Cubic BaSrCoNiO6 from first principles

This crystal was modelled from Ba2IrNiO6 (Fm-3m) by replacing 50% of the Ba by Sr in an ordered pattern, then replacing Ir by Co.

The geometry is from PBEsol (our DFT code, 420 eV cutoff) under symmetry constraints. Values from the machine-learned potential PET-OMat-S and r2SCAN (our DFT code) follow a separate relaxation.

Computing times, on virtual CPUs of a shared AMD EPYC server
Method | k-points | One run
PBEsol (our DFT code) | 7×7×7 | 44 s on 1 CPU
r2SCAN (our DFT code) | 7×7×7 | 36 s on 1 CPU
HSE06 (our DFT code) | 7×7×7 | 75 s on 8 CPUs
PET-OMat-S | n/a | under 1 s on 1 CPU
One run is the wall time to compute the 10-atom cell from scratch, at fixed geometry with those k-points, plus any analysis of its bands, orbitals and charges, which differs between methods.

PBEsol often misses the gap of magnetic compounds like this one. Bulk BaSrCoNiO6 was computed with parallel spins. At its relaxed geometry under PBEsol, one antiparallel start ends within 15 meV per magnetic atom, so the true order is left open.

The crystal is cubic (F-43m). Its primitive cell in POSCAR format:
BaSrCoNiO6
1.0
0 3.826 3.826
3.826 0 3.826
3.826 3.826 0
O Ni Sr Ba Co
6 1 1 1 1
Direct
0.748 0.252 0.252
0.252 0.748 0.748
0.252 0.748 0.252
0.748 0.252 0.748
0.252 0.252 0.748
0.748 0.748 0.252
0 0 0
0.25 0.25 0.25
0.75 0.75 0.75
0.5 0.5 0.5

Property | Method and value
Formation energy (eV/atom) | PBEsol gives −1.666
Spin moment per atom (μB) | PBEsol gives 0.36, r2SCAN gives 0.46
Volume per atom (Å³) | PBEsol gives 11.20, PET-OMat-S gives 12.28
Bulk modulus (GPa) | PBEsol gives 162, PET-OMat-S gives 125

It has no band gap in PBEsol, and the states at the Fermi level are mainly O p, Co d and Ni d. Local-orbital PBEsol in the program CP2K has no result, as it didn't converge within the allowed steps. RPA@r2SCAN in the program VASP has no result, as its orbitals don't settle in one state in all of its runs.

At 0 K, PBEsol finds it unstable, with imaginary vibration at the zone centre (down to 72i cm⁻¹).